Ag2GeSiTe4 (Ama2)

This crystal was built from Ag2GeSiTe4 (Fmm2) by rearranging the Ge and Ag atoms into a pattern of space group Ama2.

The geometry is from r2SCAN (VASP, 500 eV cutoff) under symmetry constraints. Single-point runs followed with the hybrid HSE06 (VASP). Values from PBEsol (GPAW) follow a separate relaxation.

Computing times, on virtual CPUs of a shared Intel Xeon server
Method | k-points | One run
r2SCAN (VASP) | 4×4×4 | not given
r2SCAN (GPAW) | 4×4×4 | 6.3 min on 8 CPUs
PBEsol (GPAW) | 4×4×4 | 3.4 min on 4 CPUs
OFR2 (VASP) | 4×4×4 | not given
HSE06 (VASP) | 2×2×2 | not given
One run is the wall time to compute the 16-atom cell from scratch, at fixed geometry with those k-points, plus any analysis of its bands, orbitals and charges, which differs between methods.

A machine-learned potential finds that this structure, once disturbed, distorts and gains at least 12 meV per atom. Spin-orbit coupling is left out of the properties listed below, though the crystal holds Te.

Method | Band gap (eV) | Formation energy (eV/atom) | Volume per atom (Å³)
r2SCAN | 0.00 | −0.004 | 32.15
HSE06 | 0.20 | n/a | n/a
PBEsol | 0.00 | 0.049 | 30.87

It has no band gap in r2SCAN.

At 0 K, the machine-learned potential MACE-MPA-0 finds a vibration that is very soft or unstable. In r2SCAN another ordering, of space group Fmm2, lies 36 meV/atom lower.

The crystal is orthorhombic (Ama2). Its primitive cell in POSCAR format:
Ag2GeSiTe4
1.0
6.3896 0 4.457
-6.3896 0 4.457
0 -9.0327 0
Si Ag Ge Te
2 4 2 8
Direct
0.2633 0.7489 0.5
0.7511 0.2367 0
0.7387 0.2135 0.5
0.2865 0.7613 0
0.2601 0.2399 0.75
0.2601 0.2399 0.25
0.7588 0.7412 0.25
0.7588 0.7412 0.75
0.3595 0.0912 0.5
0.8929 0.5854 0
0.9146 0.6071 0.5
0.4088 0.1405 0
0.8775 0.1307 0.7704
0.3693 0.6225 0.2704
0.8775 0.1307 0.2296
0.3693 0.6225 0.7296

Si has 4 Te at 2.51 to 2.55 Å; Ag has 4 Te at 2.77 to 2.89 Å; Ge has 4 Te at 2.86 to 2.92 Å.